Relaxed structures: TaPt2

In TaPt2, every Ta atom was replaced by V, Nb or Hf. Each began in the structure of TaPt2, and the atoms and the lattice relaxed within its symmetry.

TaPt2 (Cmcm), relaxed in AM05 (VASP):
{"group": "Cmcm", "cell": {"a": 8.379, "b": 4.789, "c": 4.708}, "sites": [["Pt", "8g", 0.1629, 0.2104, 0.25], ["Ta", "4c", 0, 0.2762, 0.75]]}

TaPt2 (Cmcm), relaxed in MS-B86bl (VASP):
{"group": "Cmcm", "cell": {"a": 8.381, "b": 4.805, "c": 4.724}, "sites": [["Pt", "8g", 0.163, 0.2108, 0.25], ["Ta", "4c", 0, 0.2745, 0.75]]}

TaPt2 (Cmcm), relaxed in HSE06 (our DFT code):
{"group": "Cmcm", "cell": {"a": 8.428, "b": 4.794, "c": 4.757}, "sites": [["Pt", "8g", 0.1619, 0.2225, 0.25], ["Ta", "4c", 0, 0.2659, 0.75]]}

VPt2 (Cmcm), relaxed in r2SCAN (our DFT code):
{"group": "Cmcm", "cell": {"a": 8.244, "b": 4.727, "c": 4.457}, "sites": [["Pt", "8g", 0.1624, 0.1823, 0.25], ["V", "4c", 0, 0.3093, 0.75]]}

VPt2 (Cmcm), relaxed in r2SCAN+SOC (our DFT code):
{"group": "Cmcm", "cell": {"a": 8.227, "b": 4.732, "c": 4.451}, "sites": [["Pt", "8g", 0.1629, 0.1813, 0.25], ["V", "4c", 0, 0.3112, 0.75]]}

VPt2 (Cmcm), relaxed in HSE06 (our DFT code):
{"group": "Cmcm", "cell": {"a": 8.253, "b": 4.631, "c": 4.544}, "sites": [["Pt", "8g", 0.16, 0.2045, 0.25], ["V", "4c", 0, 0.2803, 0.75]]}

NbPt2 (Cmcm), relaxed in PBEsol (our DFT code) (doubtful: this method may have relaxed the cell to another structure than the given one):
{"group": "Cmcm", "cell": {"a": 8.385, "b": 4.883, "c": 4.595}, "sites": [["Nb", "4c", 0, 0.302, 0.25], ["Pt", "8g", 0.1651, 0.1825, 0.75]]}

NbPt2 (Cmcm), relaxed in r2SCAN+SOC (our DFT code):
{"group": "Cmcm", "cell": {"a": 8.421, "b": 4.829, "c": 4.768}, "sites": [["Nb", "4c", 0, 0.2717, 0.75], ["Pt", "8g", 0.1632, 0.215, 0.25]]}

NbPt2 (Cmcm), relaxed in HSE06 (our DFT code):
{"group": "Cmcm", "cell": {"a": 8.404, "b": 4.797, "c": 4.769}, "sites": [["Nb", "4c", 0, 0.2644, 0.75], ["Pt", "8g", 0.1625, 0.2248, 0.25]]}

HfPt2 (Cmcm), relaxed in PBEsol (our DFT code):
{"group": "Cmcm", "cell": {"a": 8.598, "b": 4.898, "c": 4.762}, "sites": [["Hf", "4c", 0, 0.2778, 0.75], ["Pt", "8g", 0.164, 0.2003, 0.25]]}

HfPt2 (Cmcm), relaxed in AM05 (VASP):
{"group": "Cmcm", "cell": {"a": 8.578, "b": 4.882, "c": 4.741}, "sites": [["Hf", "4c", 0, 0.2779, 0.75], ["Pt", "8g", 0.164, 0.1996, 0.25]]}

HfPt2 (Cmcm), relaxed in r2SCAN+SOC (our DFT code):
{"group": "Cmcm", "cell": {"a": 8.651, "b": 4.901, "c": 4.808}, "sites": [["Hf", "4c", 0, 0.2731, 0.75], ["Pt", "8g", 0.1627, 0.2083, 0.25]]}

HfPt2 (Cmcm), relaxed in MS-B86bl (VASP):
{"group": "Cmcm", "cell": {"a": 8.592, "b": 4.914, "c": 4.743}, "sites": [["Hf", "4c", 0, 0.2783, 0.75], ["Pt", "8g", 0.165, 0.1954, 0.25]]}

HfPt2 (Cmcm), relaxed in HSE06 (our DFT code):
{"group": "Cmcm", "cell": {"a": 8.683, "b": 4.891, "c": 4.825}, "sites": [["Hf", "4c", 0, 0.2683, 0.75], ["Pt", "8g", 0.1613, 0.2153, 0.25]]}

HfPt2 (Cmcm), held on the lattice of TaPt2, relaxed in r2SCAN (our DFT code):
{"group": "Cmcm", "cell": {"a": 8.435, "b": 4.809, "c": 4.768}, "sites": [["Hf", "4c", 0, 0.2775, 0.75], ["Pt", "8g", 0.1639, 0.2058, 0.25]]}

HfPt2 (Cmcm), held on the lattice of TaPt2, relaxed in PBEsol (our DFT code):
{"group": "Cmcm", "cell": {"a": 8.391, "b": 4.798, "c": 4.725}, "sites": [["Hf", "4c", 0, 0.2828, 0.75], ["Pt", "8g", 0.1652, 0.1982, 0.25]]}

HfPt2 (Cmcm), held on the lattice of TaPt2, relaxed in r2SCAN+SOC (our DFT code):
{"group": "Cmcm", "cell": {"a": 8.426, "b": 4.813, "c": 4.756}, "sites": [["Hf", "4c", 0, 0.2795, 0.75], ["Pt", "8g", 0.1645, 0.2026, 0.25]]}

HfPt2 (Cmcm), held on the lattice of TaPt2, relaxed in HSE06 (our DFT code):
{"group": "Cmcm", "cell": {"a": 8.428, "b": 4.794, "c": 4.756}, "sites": [["Hf", "4c", 0, 0.276, 0.75], ["Pt", "8g", 0.1637, 0.2068, 0.25]]}
